Relaxed structures: WMoO4

In WMoO4, one W atom in 4 was replaced by Nb, Sb or Hf. All runs used one cell of 24 atoms, in which the atoms and the lattice relaxed.

Nb substituting for W in WMoO4 (P-6m2), 1 in 4, relaxed in PBE+D3(BJ) (VASP):
{"group": "P-6m2", "cell": {"a": 5.686, "c": 9.92}, "sites": [["Mo", "1b", 0, 0, 0.5], ["Mo", "3k", 0.5, 0, 0.5], ["Nb", "1c", "1/3", "2/3", 0], ["O", "2g", 0, 0, 0.1231], ["O", "2h", "1/3", "2/3", 0.3776], ["O", "6n", 0.3333, 0.1666, 0.3776], ["O", "6n", 0.5032, 0.0063, 0.1235], ["W", "3j", 0.3348, 0.1674, 0]]}

Sb substituting for W in WMoO4 (P-6m2), 1 in 4, spin-polarized, relaxed in PBE+D3(BJ) (VASP):
{"group": "P-6m2", "cell": {"a": 5.742, "c": 9.959}, "sites": [["Mo", "1b", 0, 0, 0.5], ["Mo", "3k", 0.5001, 0.0001, 0.5], ["O", "2g", 0, 0, 0.1214], ["O", "2h", "1/3", "2/3", 0.3783], ["O", "6n", 0.3331, 0.1665, 0.3786], ["O", "6n", 0.5141, 0.0283, 0.1273], ["Sb", "1c", "1/3", "2/3", 0], ["W", "3j", 0.3385, 0.1692, 0]]}

Hf substituting for W in WMoO4 (P-6m2), 1 in 4, spin-polarized, relaxed in PBE+D3(BJ) (VASP):
{"group": "P-6m2", "cell": {"a": 5.732, "c": 9.894}, "sites": [["Hf", "1c", "1/3", "2/3", 0], ["Mo", "1b", 0, 0, 0.5], ["Mo", "3k", 0.5, 0.0001, 0.5], ["O", "2g", 0, 0, 0.1222], ["O", "2h", "1/3", "2/3", 0.3777], ["O", "6n", 0.3332, 0.1666, 0.3779], ["O", "6n", 0.5068, 0.0135, 0.1232], ["W", "3j", 0.3377, 0.1689, 0]]}
